MgVI3Br (C2/m)

MgVI3Br was modelled from MgVI4 (P2/m) by replacing 25% of the I by Br in an ordered pattern.

Method
We optimised the atoms and lattice with plane-wave r2SCAN+D3(BJ) in our DFT code, keeping the symmetry. We then ran G0W0@r2SCAN (VASP) on the result.

Computing times, on virtual CPUs of a shared AMD EPYC server
Method | k-points | One run
r2SCAN+D3(BJ) (our DFT code) | 4×4×4 | 3 min on 2 CPUs
HLE17 (VASP) | 4×4×4 | not given
HSE06+D3(BJ) (our DFT code) | 2×2×2 | 82 s on 2 CPUs
G0W0@r2SCAN (VASP) | 2×2×2 | not given
PBEsol+DMFT (w2dynamics) | 6×6×6 | not given
One run is the wall time to compute the 12-atom cell from scratch, at fixed geometry with those k-points, plus any analysis of its bands, orbitals and charges, which differs between methods. Semilocal runs correct the energies, forces and stresses of HSE06+D3(BJ) (our DFT code) for a coarse k-mesh, and a single run's time leaves them out. DMFT's k-points and times are for primitive cells, which can have fewer atoms, and one run covers its bands and all the iterations of its loop.

The G0W0@r2SCAN gap is rough, as its basis and k-mesh aren't fully converged. Spin-orbit coupling is left out of the properties listed below, though the crystal holds I. The formation energy's elemental references include the Br2 molecule and the I2 molecule. Bulk MgVI3Br was computed with parallel spins. At its relaxed geometry under rVV10, the lower of two antiparallel starts ends within 15 meV per magnetic atom, so the true order is left open.

Structure
The crystal is monoclinic (C2/m). Its primitive cell in extended XYZ format, in Å:
12
Lattice="-0.1226 4.0384 6.7853 -0.1226 -4.0384 6.7853 6.9769 -4.0384 -0.0166" pbc="T T T"
Mg 0 0 0
Mg -0.123 0 6.785
V 3.366 -2.019 6.777
V 3.488 -2.019 -0.008
I 2.239 0.013 5.123
I 2.239 -4.052 5.123
I 4.493 -4.052 8.431
I 4.493 0.013 8.431
I 1.077 2.019 8.462
I 5.654 -6.058 5.092
Br 1.075 -2.019 8.174
Br 5.657 -2.019 5.38

Stability
At 0 K, r2SCAN+D3(BJ) finds no imaginary vibration at the zone centre. Its r2SCAN+D3(BJ) energy of mixing from MgVI4 and MgVBr4 in the P2/m structure is +8 meV/atom.

Properties
Method | Band gap (eV) | Formation energy (eV/atom) | Spin moment per atom (μB) | Volume per atom (Å³)
r2SCAN+D3(BJ) | 2.04 | −1.367 | 0.50 | 31.86
G0W0@r2SCAN | 3.31 | n/a | n/a | n/a

In r2SCAN+D3(BJ) the valence edge is mainly V d; the conduction edge is mainly V d. VdW-DF-cx in the program VASP disagrees on the band gap, giving 0.98 eV. rVV10 in our DFT code disagrees on the band gap, giving 1.15 eV. Dynamical mean-field theory (PBEsol+DMFT in w2dynamics; U = 5.8 eV and J = 0.64 eV on V d; a static U of 3 eV on Br p and 3 eV on I p) describes the paramagnet at 600 K. Such results depend on U and J, and a gap is typically 0.6 eV off. The paramagnet is an insulator, whose states are 86% V d just below the gap and 81% just above. It has a gap of about 2.4 eV and unscreened d moments of up to 3.0 μB.